Relaxed structures: SbGa3S4Te2

In SbGa3S4Te2, every Ga atom was replaced by Sc, As or In. Each began in the structure of SbGa3S4Te2, and the atoms and the lattice relaxed within its symmetry.

SbGa3S4Te2 (Cm), unstable to distortion according to a learned potential, relaxed in PBEsol (VASP):
{"group": "Cm", "cell": {"a": 12.156, "b": 7.147, "c": 7.896, "beta": 128.44}, "sites": [["Ga", "2a", 0.4273, 0.5, 0.2163], ["Ga", "4b", 0.1646, 0.2155, 0.1372], ["S", "2a", 0.1173, 0, 0.8774], ["S", "2a", 0.1578, 0, 0.3584], ["S", "4b", 0.4039, 0.2475, 0.376], ["Sb", "2a", 0.3478, 0.5, 0.5744], ["Te", "2a", 0.0105, 0.5, 0.0699], ["Te", "2a", 0.2354, 0.5, 0.8106]]}

SbGa3S4Te2 (Cm), unstable to distortion according to a learned potential, relaxed in r2SCAN (VASP):
{"group": "Cm", "cell": {"a": 12.385, "b": 7.175, "c": 8.086, "beta": 128.84}, "sites": [["Ga", "2a", 0.4245, 0.5, 0.2175], ["Ga", "4b", 0.164, 0.2181, 0.1461], ["S", "2a", 0.1188, 0, 0.8894], ["S", "2a", 0.1527, 0, 0.3542], ["S", "4b", 0.4002, 0.2492, 0.3717], ["Sb", "2a", 0.3601, 0.5, 0.5931], ["Te", "2a", 0.0014, 0.5, 0.0286], ["Te", "2a", 0.2475, 0.5, 0.815]]}

SbSc3S4Te2 (Cm), unstable to distortion according to a learned potential, relaxed in PBEsol (VASP):
{"group": "Cm", "cell": {"a": 12.821, "b": 7.399, "c": 8.007, "beta": 124.83}, "sites": [["S", "2a", 0.1057, 0, 0.8253], ["S", "2a", 0.1479, 0, 0.2901], ["S", "4b", 0.3924, 0.2534, 0.3946], ["Sb", "2a", 0.3365, 0.5, 0.5434], ["Sc", "2a", 0.4484, 0.5, 0.2542], ["Sc", "4b", 0.1657, 0.2339, 0.0819], ["Te", "2a", 0.0549, 0.5, 0.1941], ["Te", "2a", 0.2236, 0.5, 0.8732]]}

SbSc3S4Te2 (Cm), unstable to distortion according to a learned potential, relaxed in r2SCAN (VASP):
{"group": "Cm", "cell": {"a": 13.013, "b": 7.545, "c": 8.329, "beta": 125.83}, "sites": [["S", "2a", 0.1084, 0, 0.8376], ["S", "2a", 0.1441, 0, 0.2824], ["S", "4b", 0.3941, 0.2597, 0.3949], ["Sb", "2a", 0.3381, 0.5, 0.5348], ["Sc", "2a", 0.4476, 0.5, 0.2521], ["Sc", "4b", 0.1656, 0.2328, 0.0842], ["Te", "2a", 0.0555, 0.5, 0.1869], ["Te", "2a", 0.2202, 0.5, 0.8813]]}

SbAs3S4Te2 (Cm), unstable to distortion according to a learned potential, relaxed in PBEsol (VASP):
{"group": "Cm", "cell": {"a": 11.552, "b": 7.197, "c": 7.937, "beta": 121.03}, "sites": [["As", "2a", 0.0506, 0, 0.4122], ["As", "4b", 0.3474, 0.2728, 0.7336], ["S", "2a", 0.3167, 0.5, 0.5066], ["S", "2a", 0.3725, 0.5, 0.9567], ["S", "4b", 0.1215, 0.243, 0.6402], ["Sb", "2a", 0.1752, 0, 0.9505], ["Te", "2a", 0.2671, 0, 0.377], ["Te", "2a", 0.4469, 0, 0.1162]]}

SbAs3S4Te2 (Cm), unstable to distortion according to a learned potential, relaxed in r2SCAN (VASP):
{"group": "Cm", "cell": {"a": 11.9, "b": 7.498, "c": 8.11, "beta": 118.91}, "sites": [["As", "2a", 0.4325, 0.5, 0.5686], ["As", "4b", 0.163, 0.2157, 0.2765], ["S", "2a", 0.1391, 0, 0.0608], ["S", "2a", 0.1882, 0, 0.4922], ["S", "4b", 0.3757, 0.2647, 0.3606], ["Sb", "2a", 0.3096, 0.5, 0.0197], ["Te", "2a", 0.059, 0.5, 0.8992], ["Te", "2a", 0.2275, 0.5, 0.6185]]}

SbIn3S4Te2 (Cm), relaxed in PBEsol (VASP):
{"group": "Cm", "cell": {"a": 12.883, "b": 7.568, "c": 7.93, "beta": 125.68}, "sites": [["In", "2a", 0.4413, 0.5, 0.2183], ["In", "4b", 0.1605, 0.2427, 0.0866], ["S", "2a", 0.1072, 0, 0.8301], ["S", "2a", 0.1576, 0, 0.326], ["S", "4b", 0.399, 0.258, 0.3983], ["Sb", "2a", 0.3565, 0.5, 0.5671], ["Te", "2a", 0.0449, 0.5, 0.1782], ["Te", "2a", 0.2067, 0.5, 0.8437]]}

SbIn3S4Te2 (Cm), relaxed in r2SCAN (VASP):
{"group": "Cm", "cell": {"a": 13.164, "b": 7.603, "c": 8.194, "beta": 126.84}, "sites": [["In", "2a", 0.4416, 0.5, 0.2186], ["In", "4b", 0.159, 0.2485, 0.0917], ["S", "2a", 0.1137, 0, 0.8441], ["S", "2a", 0.1539, 0, 0.317], ["S", "4b", 0.4004, 0.2621, 0.3992], ["Sb", "2a", 0.3747, 0.5, 0.5791], ["Te", "2a", 0.0249, 0.5, 0.1385], ["Te", "2a", 0.2056, 0.5, 0.8541]]}

SbAs3S4Te2 (Cm), held on the lattice of SbGa3S4Te2, relaxed in HSE06 (VASP):
{"group": "Cm", "cell": {"a": 12.4, "b": 7.193, "c": 8.084, "beta": 128.88}, "sites": [["As", "2a", 0.4852, 0.5, 0.2537], ["As", "4b", 0.1561, 0.2301, 0.0403], ["S", "2a", 0.1977, 0, 0.4965], ["S", "2a", 0.199, 0, 0.8894], ["S", "4b", 0.3813, 0.2687, 0.3526], ["Sb", "2a", 0.3112, 0.5, 0.5096], ["Te", "2a", 0.0324, 0.5, 0.1983], ["Te", "2a", 0.1328, 0.5, 0.7999]]}

SbAs3S4Te2 (Cm), held on the lattice of SbGa3S4Te2, relaxed in PBEsol (VASP):
{"group": "Cm", "cell": {"a": 12.156, "b": 7.147, "c": 7.895, "beta": 128.43}, "sites": [["As", "2a", 0.4818, 0.5, 0.2418], ["As", "4b", 0.1541, 0.2317, 0.0454], ["S", "2a", 0.1918, 0, 0.8761], ["S", "2a", 0.2048, 0, 0.4853], ["S", "4b", 0.3896, 0.2682, 0.3629], ["Sb", "2a", 0.3144, 0.5, 0.5267], ["Te", "2a", 0.0246, 0.5, 0.195], ["Te", "2a", 0.1283, 0.5, 0.7918]]}

SbAs3S4Te2 (Cm), held on the lattice of SbGa3S4Te2, relaxed in r2SCAN (VASP):
{"group": "Cm", "cell": {"a": 12.385, "b": 7.175, "c": 8.086, "beta": 128.84}, "sites": [["As", "2a", 0.4891, 0.5, 0.2552], ["As", "4b", 0.1543, 0.2316, 0.0385], ["S", "2a", 0.1944, 0, 0.8824], ["S", "2a", 0.2023, 0, 0.4996], ["S", "4b", 0.3815, 0.2666, 0.355], ["Sb", "2a", 0.3125, 0.5, 0.5152], ["Te", "2a", 0.0306, 0.5, 0.1977], ["Te", "2a", 0.1326, 0.5, 0.7962]]}
